Relaxed structures: MgCu2SiSe4

In MgCu2SiSe4, one Se atom in 16 (site 1 of 3) was replaced by S, Cl or Sb. All runs used one cell of 32 atoms, in which the atoms and the lattice relaxed.

MgCu2SiSe4 (Pmn21), relaxed in SG4 (VASP):
{"group": "Pmn2_1", "cell": {"a": 7.923, "b": 6.718, "c": 6.468}, "sites": [["Cu", "4b", 0.2467, 0.1799, 0.9987], ["Mg", "2a", 0, 0.3482, 0.5135], ["Se", "2a", 0, 0.3508, 0.1129], ["Se", "2a", 0, 0.7025, 0.6545], ["Se", "4b", 0.2321, 0.8445, 0.1329], ["Si", "2a", 0, 0.6773, 0.0096]]}

MgCu2SiSe4 (Pmn21), relaxed in B3LYP (our DFT code):
{"group": "Pmn2_1", "cell": {"a": 8.077, "b": 6.962, "c": 6.639}, "sites": [["Cu", "4b", 0.2477, 0.1765, 0.0008], ["Mg", "2a", 0, 0.3479, 0.511], ["Se", "2a", 0, 0.3596, 0.1167], ["Se", "2a", 0, 0.6897, 0.66], ["Se", "4b", 0.231, 0.836, 0.128], ["Si", "2a", 0, 0.6749, 0.0086]]}

S substituting for Se (site 1 of 3) in MgCu2SiSe4 (Pmn21), 1 in 16, relaxed in r2SCAN (our DFT code):
32
Lattice="0 6.7463 -6.4992 0 -6.7444 -6.4973 -7.9342 0.0009 -6.4983" pbc="T T T"
Cu -5.934 1.196 -16.238
Se -5.803 -1.071 -15.356
Cu -6.087 -1.277 -12.951
Cu -1.97 -1.176 -13.004
Mg -3.984 2.341 -12.917
Se -6.1 -5.641 -12.132
Se -6.11 1.05 -12.145
Se -1.834 1.105 -12.133
Se -3.984 -2.023 -11.982
Cu -5.939 1.2 -9.752
Mg 0 -2.308 -9.683
Si -3.966 -2.178 -9.686
Cu -2 1.195 -9.739
Si -3.968 4.567 -9.687
Se -3.963 -4.366 -9.008
Se -3.971 2.379 -9.009
Se -5.825 -1.08 -8.902
Se -2.131 -1.072 -8.858
Se -2.109 5.665 -8.903
Se 0 2.07 -8.743
Cu -1.847 -1.278 -6.452
Cu -5.965 -1.177 -6.506
Si 0 -4.508 -6.431
Si 0 2.192 -6.446
Mg -3.95 2.34 -6.419
S 0 -2.445 -5.78
Se 0 4.38 -5.765
Se -1.824 1.049 -5.647
Se -3.95 -2.024 -5.484
Mg 0 -2.338 -3.292
Cu -1.995 1.199 -3.254
Se 0 2.075 -2.225

S substituting for Se (site 1 of 3) in MgCu2SiSe4 (Pmn21), 1 in 16, relaxed in PBEsol (our DFT code):
32
Lattice="0 6.6846 -6.4558 0 -6.6878 -6.4591 -7.9101 -0.0016 -6.4574" pbc="T T T"
Cu -5.916 1.187 -16.135
Se -5.789 -1.048 -15.245
Cu -6.069 -1.28 -12.87
Cu -1.965 -1.179 -12.923
Mg -3.973 2.322 -12.829
Se -6.089 1.015 -12.058
Se -6.077 -5.616 -12.046
Se -1.833 1.07 -12.045
Se -3.975 -1.975 -11.922
Cu -5.919 1.192 -9.693
Cu -1.994 1.188 -9.678
Mg 0 -2.294 -9.618
Si -3.954 -2.16 -9.622
Si -3.956 4.526 -9.62
Se -3.951 -4.357 -8.963
Se -3.959 2.329 -8.962
Se -5.813 -1.057 -8.834
Se -2.121 -1.046 -8.787
Se -2.097 5.629 -8.833
Se 0 2.022 -8.702
Cu -5.946 -1.178 -6.466
Si 0 -4.477 -6.393
Cu -1.841 -1.278 -6.412
Si 0 2.169 -6.401
Mg -3.937 2.323 -6.371
S 0 -2.402 -5.764
Se 0 4.367 -5.738
Se -1.822 1.016 -5.6
Se -3.936 -1.973 -5.464
Mg 0 -2.32 -3.281
Cu -1.991 1.194 -3.235
Se 0 2.022 -2.229

S substituting for Se (site 1 of 3) in MgCu2SiSe4 (Pmn21), 1 in 16, relaxed in SG4 (VASP):
32
Lattice="0 6.6762 -6.4492 0 -6.6796 -6.4527 -7.9011 -0.0017 -6.4509" pbc="T T T"
Cu -5.905 1.195 -16.126
Se -5.782 -1.043 -15.233
Cu -6.067 -1.29 -12.861
Cu -1.959 -1.187 -12.919
Mg -3.97 2.33 -12.805
Se -6.08 1.009 -12.054
Se -6.069 -5.613 -12.042
Se -1.832 1.065 -12.04
Se -3.97 -1.963 -11.904
Cu -5.909 1.2 -9.691
Cu -1.996 1.196 -9.675
Mg 0 -2.298 -9.599
Si -3.95 -2.156 -9.609
Si -3.951 4.522 -9.607
Se -3.946 -4.345 -8.944
Se -3.956 2.333 -8.942
Se -5.809 -1.053 -8.834
Se -2.119 -1.041 -8.782
Se -2.092 5.625 -8.832
Se 0 2.014 -8.687
Cu -5.943 -1.186 -6.468
Si 0 -4.474 -6.384
Cu -1.834 -1.288 -6.411
Si 0 2.165 -6.391
Mg -3.931 2.332 -6.354
S 0 -2.412 -5.75
Se 0 4.355 -5.723
Se -1.821 1.01 -5.603
Se -3.931 -1.961 -5.453
Mg 0 -2.328 -3.273
Cu -1.992 1.201 -3.241
Se 0 2.014 -2.221

S substituting for Se (site 1 of 3) in MgCu2SiSe4 (Pmn21), 1 in 16, relaxed in HSE06 (our DFT code):
32
Lattice="0 6.8018 -6.5255 0 -6.7953 -6.5189 -7.9658 0.0032 -6.5222" pbc="T T T"
Cu -5.954 1.214 -16.294
Se -5.819 -1.089 -15.431
Cu -1.972 -1.184 -13.051
Cu -6.104 -1.283 -12.997
Mg -3.999 2.371 -12.962
Se -6.132 -5.665 -12.191
Se -6.14 1.08 -12.208
Se -1.834 1.134 -12.194
Se -3.996 -2.051 -12.01
Cu -5.961 1.218 -9.785
Cu -2.012 1.21 -9.772
Mg 0 -2.333 -9.715
Si -3.982 -2.193 -9.722
Si -3.984 4.605 -9.725
Se -3.979 -4.367 -9.032
Se -5.841 -1.1 -8.953
Se -3.987 2.431 -9.035
Se -2.124 5.698 -8.957
Se -2.146 -1.092 -8.909
Se 0 2.1 -8.759
Cu -1.862 -1.287 -6.474
Cu -5.993 -1.187 -6.529
Si 0 2.211 -6.47
Si 0 -4.541 -6.45
Mg -3.967 2.368 -6.44
S 0 -2.492 -5.786
Se 0 4.387 -5.78
Se -1.825 1.077 -5.685
Se -3.969 -2.054 -5.487
Mg 0 -2.368 -3.294
Cu -2.005 1.215 -3.262
Se 0 2.108 -2.215

S substituting for Se (site 1 of 3) in MgCu2SiSe4 (Pmn21), 1 in 16, relaxed in B3LYP (our DFT code):
32
Lattice="0 6.9266 -6.6218 0 -6.9193 -6.6143 -8.0574 0.0036 -6.618" pbc="T T T"
Cu -6.026 1.23 -16.532
Se -5.89 -1.125 -15.672
Cu -6.168 -1.296 -13.186
Cu -1.998 -1.197 -13.242
Mg -4.043 2.413 -13.157
Se -6.201 -5.751 -12.379
Se -6.209 1.121 -12.396
Se -1.856 1.172 -12.383
Se -4.04 -2.124 -12.179
Mg 0 -2.379 -9.862
Si -4.027 -2.243 -9.866
Cu -6.033 1.234 -9.925
Cu -2.031 1.226 -9.914
Si -4.03 4.68 -9.869
Se -4.031 2.489 -9.153
Se -4.026 -4.434 -9.149
Se -5.909 -1.135 -9.096
Se -2.167 -1.128 -9.054
Se -2.148 5.788 -9.1
Se 0 2.168 -8.882
Cu -1.89 -1.3 -6.568
Cu -6.06 -1.201 -6.624
Si 0 2.262 -6.567
Si 0 -4.611 -6.543
Mg -4.015 2.41 -6.539
S 0 -2.549 -5.854
Se 0 4.455 -5.852
Se -1.849 1.117 -5.778
Se -4.017 -2.128 -5.561
Mg 0 -2.413 -3.339
Cu -2.024 1.23 -3.307
Se 0 2.179 -2.238

Cl substituting for Se (site 1 of 3) in MgCu2SiSe4 (Pmn21), 1 in 16, spin-polarized, relaxed in r2SCAN (our DFT code):
32
Lattice="0 6.8442 -6.4352 0 -6.9738 -6.5701 -7.9059 -0.0648 -6.5026" pbc="T T T"
Cu -5.928 1.004 -16.24
Se -5.836 -1.315 -15.407
Cu -2.016 -1.428 -13.004
Cu -5.852 -1.153 -13.034
Mg -3.882 2.261 -12.904
Se -6.045 -6.069 -12.199
Se -6.05 1.071 -12.163
Se -1.861 0.84 -12.132
Se -4.023 -2.273 -12
Cu -5.864 1.107 -9.769
Mg 0 -2.629 -9.711
Si -3.944 -2.363 -9.698
Cu -1.978 1.068 -9.737
Si -3.962 4.546 -9.631
Se -3.972 -4.57 -9.055
Se -3.933 2.339 -8.988
Se -2.07 -1.25 -8.905
Se -5.737 -1.18 -8.892
Se 0 2.093 -8.789
Se -2.169 5.729 -8.824
Si 0 -4.907 -6.529
Cu -5.89 -1.363 -6.502
Cu -2.054 -1.088 -6.531
Si 0 2.221 -6.48
Mg -4.024 2.326 -6.401
Se -1.856 1.136 -5.66
Se 0 4.397 -5.746
Se -3.883 -2.208 -5.497
Cl 0 -1.987 -5.547
Cu -2.042 1.172 -3.266
Mg 0 -2.296 -3.2
Se 0 1.93 -2.276

Cl substituting for Se (site 1 of 3) in MgCu2SiSe4 (Pmn21), 1 in 16, spin-polarized, relaxed in PBEsol (our DFT code):
32
Lattice="0 6.7833 -6.3973 0 -6.9006 -6.5195 -7.8831 -0.0587 -6.4584" pbc="T T T"
Cu -5.909 1.001 -16.134
Se -5.828 -1.272 -15.286
Cu -2.008 -1.411 -12.926
Cu -5.863 -1.151 -12.93
Mg -3.864 2.248 -12.812
Se -6.03 -6.021 -12.1
Se -6.03 1.057 -12.069
Se -1.853 0.821 -12.039
Se -4.007 -2.209 -11.934
Cu -5.85 1.13 -9.7
Cu -1.975 1.06 -9.675
Mg 0 -2.615 -9.649
Si -3.929 -2.328 -9.627
Si -3.954 4.514 -9.566
Se -3.97 -4.545 -9.003
Se -3.913 2.297 -8.941
Se -2.055 -1.214 -8.827
Se -5.725 -1.133 -8.829
Se 0 2.049 -8.756
Se -2.158 5.709 -8.767
Cu -5.875 -1.352 -6.468
Cu -2.02 -1.092 -6.472
Si 0 -4.803 -6.444
Si 0 2.203 -6.443
Mg -4.019 2.306 -6.354
Se 0 4.389 -5.729
Se -1.853 1.116 -5.611
Se -3.876 -2.15 -5.475
Cl 0 -1.966 -5.544
Mg 0 -2.274 -3.175
Cu -2.033 1.188 -3.242
Se 0 1.879 -2.253

Cl substituting for Se (site 1 of 3) in MgCu2SiSe4 (Pmn21), 1 in 16, spin-polarized, relaxed in HSE06 (our DFT code):
32
Lattice="0 6.8998 -6.4567 0 -7.0358 -6.5977 -7.9379 -0.068 -6.5272" pbc="T T T"
Cu -5.954 1.015 -16.297
Se -5.852 -1.354 -15.489
Cu -2.023 -1.454 -13.05
Cu -5.885 -1.176 -13.08
Mg -3.904 2.285 -12.946
Se -6.072 -6.112 -12.267
Se -1.866 0.856 -12.197
Se -6.085 1.086 -12.227
Se -4.04 -2.313 -12.029
Cu -5.881 1.119 -9.806
Cu -1.983 1.083 -9.77
Mg 0 -2.666 -9.75
Si -3.96 -2.385 -9.737
Si -3.978 4.582 -9.667
Se -3.988 -4.576 -9.08
Se -2.086 -1.286 -8.962
Se -3.95 2.392 -9.01
Se -5.747 -1.205 -8.939
Se -2.19 5.763 -8.869
Se 0 2.136 -8.802
Si 0 -4.969 -6.562
Cu -2.053 -1.108 -6.553
Cu -5.915 -1.386 -6.523
Si 0 2.238 -6.504
Mg -4.034 2.353 -6.418
Se 0 4.4 -5.76
Se -1.853 1.154 -5.7
Se -3.897 -2.245 -5.502
Cl 0 -2.038 -5.548
Cu -2.057 1.187 -3.279
Mg 0 -2.31 -3.199
Se 0 1.958 -2.272

Cl substituting for Se (site 1 of 3) in MgCu2SiSe4 (Pmn21), 1 in 16, spin-polarized, relaxed in B3LYP (our DFT code):
32
Lattice="0 7.0259 -6.5629 0 -7.1565 -6.6978 -8.0405 -0.0653 -6.6303" pbc="T T T"
Cu -6.043 1.05 -16.567
Se -5.921 -1.38 -15.742
Cu -5.922 -1.173 -13.294
Cu -2.052 -1.465 -13.248
Mg -3.96 2.327 -13.162
Se -6.145 -6.192 -12.471
Se -1.895 0.9 -12.404
Se -6.161 1.119 -12.429
Se -4.09 -2.382 -12.21
Cu -5.97 1.132 -9.958
Mg 0 -2.688 -9.895
Si -4.016 -2.432 -9.891
Cu -1.998 1.116 -9.937
Si -4.025 4.659 -9.823
Se -4.034 -4.641 -9.209
Se -2.12 -1.315 -9.111
Se -5.828 -1.246 -9.084
Se -4.007 2.451 -9.142
Se -2.213 5.845 -9.016
Se 0 2.204 -8.927
Si 0 -5.042 -6.672
Cu -2.118 -1.108 -6.664
Cu -5.989 -1.399 -6.617
Si 0 2.283 -6.602
Mg -4.08 2.392 -6.531
Se -1.88 1.184 -5.798
Se 0 4.463 -5.831
Se -3.951 -2.317 -5.58
Cl 0 -2.086 -5.601
Mg 0 -2.354 -3.253
Cu -2.071 1.197 -3.327
Se 0 2.037 -2.312

Sb substituting for Se (site 1 of 3) in MgCu2SiSe4 (Pmn21), 1 in 16, spin-polarized, relaxed in r2SCAN (our DFT code):
32
Lattice="0 6.8649 -6.5496 0 -6.8837 -6.5692 -7.9216 -0.0094 -6.5594" pbc="T T T"
Cu -5.921 1.202 -16.431
Se -5.79 -1.108 -15.611
Cu -5.878 -1.11 -13.21
Cu -1.978 -1.279 -13.077
Mg -3.91 2.355 -13.065
Se -6.081 -5.864 -12.275
Se -1.841 1.01 -12.265
Se -6.053 1.12 -12.24
Se -4.007 -2.141 -12.103
Cu -2.001 1.212 -9.872
Si -3.987 -2.238 -9.788
Cu -5.898 1.185 -9.839
Si -3.935 4.636 -9.778
Mg 0 -2.467 -9.715
Se -3.97 -4.437 -9.113
Se -2.131 -1.098 -9.052
Se -3.951 2.437 -9.103
Se -5.761 -1.078 -8.92
Se -2.161 5.796 -8.911
Se 0 2.048 -8.783
Cu -2.044 -1.101 -6.651
Si 0 -4.699 -6.528
Cu -5.943 -1.27 -6.518
Si 0 2.202 -6.494
Mg -4.012 2.365 -6.505
Sb 0 -2.308 -5.769
Se 0 4.396 -5.786
Se -1.869 1.129 -5.681
Se -3.914 -2.131 -5.543
Cu -2.024 1.194 -3.279
Mg 0 -2.379 -3.018
Se 0 2.008 -2.279

Sb substituting for Se (site 1 of 3) in MgCu2SiSe4 (Pmn21), 1 in 16, spin-polarized, relaxed in PBEsol (our DFT code):
32
Lattice="0 6.8157 -6.5086 0 -6.8251 -6.5183 -7.8919 -0.0047 -6.5135" pbc="T T T"
Cu -5.897 1.214 -16.319
Se -5.769 -1.06 -15.493
Cu -5.844 -1.089 -13.125
Cu -1.96 -1.272 -12.988
Mg -3.887 2.344 -12.972
Se -6.06 -5.834 -12.172
Se -1.832 0.987 -12.167
Se -6.025 1.099 -12.144
Se -3.987 -2.09 -12.037
Cu -5.873 1.189 -9.771
Cu -1.995 1.219 -9.805
Si -3.972 -2.211 -9.719
Si -3.92 4.61 -9.714
Mg 0 -2.447 -9.613
Se -3.955 -4.42 -9.06
Se -3.937 2.4 -9.055
Se -2.123 -1.055 -8.98
Se -5.744 -1.04 -8.847
Se -2.148 5.78 -8.842
Se 0 2.007 -8.743
Cu -2.047 -1.084 -6.612
Si 0 -4.651 -6.471
Cu -5.932 -1.267 -6.474
Mg -4.005 2.349 -6.459
Si 0 2.183 -6.448
Sb 0 -2.257 -5.739
Se 0 4.385 -5.745
Se -1.867 1.104 -5.631
Se -3.905 -2.086 -5.523
Cu -2.019 1.194 -3.257
Mg 0 -2.365 -2.994
Se 0 1.96 -2.275

Sb substituting for Se (site 1 of 3) in MgCu2SiSe4 (Pmn21), 1 in 16, spin-polarized, relaxed in HSE06 (our DFT code):
32
Lattice="0 6.9221 -6.576 0 -6.9454 -6.6002 -7.9331 -0.0117 -6.5881" pbc="T T T"
Cu -5.927 1.217 -16.505
Se -5.799 -1.143 -15.708
Cu -5.899 -1.102 -13.286
Cu -1.998 -1.307 -13.128
Mg -3.919 2.383 -13.115
Se -6.091 -5.91 -12.35
Se -1.842 1.024 -12.338
Se -6.07 1.141 -12.307
Se -4.047 -2.181 -12.135
Cu -5.904 1.194 -9.877
Cu -2.006 1.229 -9.916
Mg 0 -2.512 -9.765
Si -3.996 -2.262 -9.83
Si -3.937 4.672 -9.818
Se -3.977 -4.444 -9.141
Se -2.134 -1.132 -9.12
Se -3.956 2.49 -9.129
Se -5.763 -1.105 -8.97
Se -2.171 5.829 -8.958
Se 0 2.082 -8.798
Cu -2.034 -1.09 -6.698
Si 0 -4.759 -6.558
Cu -5.935 -1.296 -6.539
Si 0 2.225 -6.518
Mg -4.015 2.395 -6.527
Sb 0 -2.369 -5.779
Se 0 4.403 -5.806
Se -1.863 1.152 -5.719
Se -3.886 -2.17 -5.547
Cu -2.029 1.206 -3.289
Mg 0 -2.408 -3.014
Se 0 2.037 -2.267

Sb substituting for Se (site 1 of 3) in MgCu2SiSe4 (Pmn21), 1 in 16, spin-polarized, relaxed in B3LYP (our DFT code):
32
Lattice="0 7.0379 -6.6793 0 -7.063 -6.7054 -8.0432 -0.0126 -6.6923" pbc="T T T"
Cu -6.018 1.22 -16.761
Se -5.882 -1.191 -15.95
Cu -5.987 -1.138 -13.473
Cu -2.029 -1.306 -13.338
Mg -3.98 2.422 -13.328
Se -6.173 -5.982 -12.556
Se -1.87 1.069 -12.543
Se -6.155 1.174 -12.514
Se -4.089 -2.246 -12.317
Cu -2.025 1.232 -10.069
Si -4.047 -2.314 -9.984
Cu -5.998 1.207 -10.031
Si -3.996 4.736 -9.97
Mg 0 -2.546 -9.947
Se -4.032 -4.516 -9.273
Se -2.162 -1.179 -9.258
Se -4.011 2.535 -9.26
Se -5.845 -1.15 -9.127
Se -2.198 5.901 -9.114
Se 0 2.154 -8.929
Cu -2.057 -1.125 -6.781
Si 0 -4.822 -6.668
Cu -6.015 -1.293 -6.645
Si 0 2.273 -6.623
Mg -4.063 2.435 -6.635
Sb 0 -2.41 -5.865
Se 0 4.472 -5.893
Se -1.888 1.187 -5.822
Se -3.954 -2.234 -5.624
Cu -2.045 1.219 -3.339
Mg 0 -2.448 -3.089
Se 0 2.113 -2.301
